Relaxed structures: InCu7O4

A uniaxial stress strained InCu7O4 along [001]. Positive strain is tensile. Indices refer to the conventional cell of the ordered crystal (P2/m). The atoms and the rest of the lattice relaxed, so that the only stress is the imposed one.

InCu7O4 (P2/m), -1% uniaxial strain along [001], relaxed in PBEsol (VASP):
{"group": "P2/m", "cell": {"a": 4.325, "b": 5.781, "c": 6.763, "beta": 100.62}, "sites": [["Cu", "1a", 0, 0, 0], ["Cu", "1b", 0, 0.5, 0], ["Cu", "1c", 0, 0, 0.5], ["Cu", "4o", 0.4504, 0.2504, 0.7934], ["In", "1f", 0, 0.5, 0.5], ["O", "2m", 0.1791, 0, 0.7718], ["O", "2n", 0.2976, 0.5, 0.2305]]}

InCu7O4 (P2/m), +1% uniaxial strain along [001], relaxed in PBEsol (VASP):
{"group": "P2/m", "cell": {"a": 4.259, "b": 5.743, "c": 6.899, "beta": 100.91}, "sites": [["Cu", "1a", 0, 0, 0], ["Cu", "1b", 0, 0.5, 0], ["Cu", "1c", 0, 0, 0.5], ["Cu", "4o", 0.4484, 0.2497, 0.7948], ["In", "1f", 0, 0.5, 0.5], ["O", "2m", 0.1677, 0, 0.7704], ["O", "2n", 0.2947, 0.5, 0.2305]]}

InCu7O4 (P2/m), +2% uniaxial strain along [001], relaxed in PBEsol (VASP) (doubtful):
{"group": "P2/m", "cell": {"a": 4.226, "b": 5.726, "c": 6.967, "beta": 101.07}, "sites": [["Cu", "1a", 0, 0, 0], ["Cu", "1b", 0, 0.5, 0], ["Cu", "1c", 0, 0, 0.5], ["Cu", "4o", 0.4473, 0.2492, 0.7952], ["In", "1f", 0, 0.5, 0.5], ["O", "2m", 0.1619, 0, 0.7697], ["O", "2n", 0.2933, 0.5, 0.2304]]}

InCu7O4 (P2/m), +2% uniaxial strain along [001], other dimensions held, relaxed in PBEsol (VASP):
{"group": "P2/m", "cell": {"a": 4.294, "b": 5.762, "c": 6.967, "beta": 100.97}, "sites": [["Cu", "1a", 0, 0, 0], ["Cu", "1b", 0, 0.5, 0], ["Cu", "1c", 0, 0, 0.5], ["Cu", "4o", 0.4459, 0.2495, 0.7951], ["In", "1f", 0, 0.5, 0.5], ["O", "2m", 0.1661, 0, 0.77], ["O", "2n", 0.2977, 0.5, 0.2271]]}
